Relaxed structures: W2S3Te

Superlattices of W2S3Te and Nb2S3Te were built with (0001) interfaces. Each has n planes of W and then n of Nb, and n was varied. Each stands free: its atoms and lattice relaxed, so the two kinds of layer share one in-plane lattice. The two pure crystals are given unstrained, in the same structure.

NbWS3Te (P3m1), 1 + 1 superlattice, relaxed in rev-vdW-DF2 (VASP):
{"group": "P3m1", "cell": {"a": 3.305, "c": 12.842}, "sites": [["Nb", "1c", "2/3", "1/3", 0.2268], ["S", "1a", 0, 0, 0.109], ["S", "1c", "2/3", "1/3", 0.6396], ["S", "1c", "2/3", "1/3", 0.8783], ["Te", "1a", 0, 0, 0.3873], ["W", "1a", 0, 0, 0.759]]}

NbWS3Te (P3m1), 2 + 2 superlattice, relaxed in rev-vdW-DF2 (VASP):
{"group": "P3m1", "cell": {"a": 3.321, "c": 25.414}, "sites": [["Nb", "1a", 0, 0, 0.3791], ["Nb", "1c", "2/3", "1/3", 0.1142], ["S", "1a", 0, 0, 0.055], ["S", "1a", 0, 0, 0.5569], ["S", "1c", "2/3", "1/3", 0.3173], ["S", "1c", "2/3", "1/3", 0.4406], ["S", "1c", "2/3", "1/3", 0.8181], ["S", "1c", "2/3", "1/3", 0.9383], ["Te", "1a", 0, 0, 0.1953], ["Te", "1a", 0, 0, 0.6915], ["W", "1a", 0, 0, 0.8782], ["W", "1c", "2/3", "1/3", 0.6153]]}

Nb2S3Te (P3m1), relaxed in rev-vdW-DF2 (VASP):
{"group": "P3m1", "cell": {"a": 3.407, "c": 12.515}, "sites": [["Nb", "1a", 0, 0, 0.7599], ["Nb", "1c", "2/3", "1/3", 0.2255], ["S", "1a", 0, 0, 0.1096], ["S", "1c", "2/3", "1/3", 0.6364], ["S", "1c", "2/3", "1/3", 0.8821], ["Te", "1a", 0, 0, 0.3865]]}
